Relaxed structures: Sc2Sn2O7

One point defect at a time was put into Sc2Sn2O7: Sc vacancy; Sc interstitial. The perfect cell has 44 atoms. Its lattice was held, and the atoms relaxed.

A neutral Sc vacancy in Sc2Sn2O7 (Fd-3m), 44-atom cell, spin-polarized, relaxed in PBEsol (VASP):
{"group": "P2/m", "cell": {"a": 7.146, "b": 7.146, "c": 10.106, "beta": 90.0}, "sites": [["O", "2m", 0.2496, 0, 0.377], ["O", "2m", 0.2504, 0, 0.6485], ["O", "2m", 0.252, 0, 0.0968], ["O", "2n", 0.2495, 0.5, 0.4079], ["O", "2n", 0.2713, 0.5, 0.8365], ["O", "2n", 0.2882, 0.5, 0.1462], ["O", "4o", 0.0224, 0.2052, 0.8632], ["O", "4o", 0.0268, 0.2778, 0.6237], ["O", "4o", 0.4667, 0.2168, 0.8755], ["O", "4o", 0.473, 0.2755, 0.6238], ["Sc", "1c", 0, 0, 0.5], ["Sc", "1e", 0.5, 0.5, 0], ["Sc", "1g", 0.5, 0, 0.5], ["Sc", "4o", 0.2472, 0.2546, 0.2483], ["Sn", "1a", 0, 0, 0], ["Sn", "1d", 0.5, 0, 0], ["Sn", "1f", 0, 0.5, 0.5], ["Sn", "1h", 0.5, 0.5, 0.5], ["Sn", "4o", 0.2497, 0.2486, 0.7483]]}

A neutral Sc interstitial in Sc2Sn2O7 (Fd-3m), 44-atom cell, spin-polarized, relaxed in PBEsol (VASP):
{"group": "P-4m2", "cell": {"a": 7.146, "c": 10.106}, "sites": [["O", "1a", 0, 0, 0], ["O", "1c", 0.5, 0.5, 0.5], ["O", "2e", 0, 0, 0.294], ["O", "2f", 0.5, 0.5, 0.2209], ["O", "2g", 0, 0.5, 0.2327], ["O", "2g", 0, 0.5, 0.4865], ["O", "2g", 0, 0.5, 0.9649], ["O", "4h", 0.2787, 0.2787, 0], ["O", "4i", 0.2051, 0.2051, 0.5], ["O", "8l", 0.2394, 0.2657, 0.7527], ["Sc", "1d", 0, 0, 0.5], ["Sc", "4j", 0, 0.2522, 0.1244], ["Sc", "4k", 0.2453, 0.5, 0.3663], ["Sn", "4j", 0, 0.302, 0.645], ["Sn", "4k", 0.2528, 0.5, 0.8753]]}
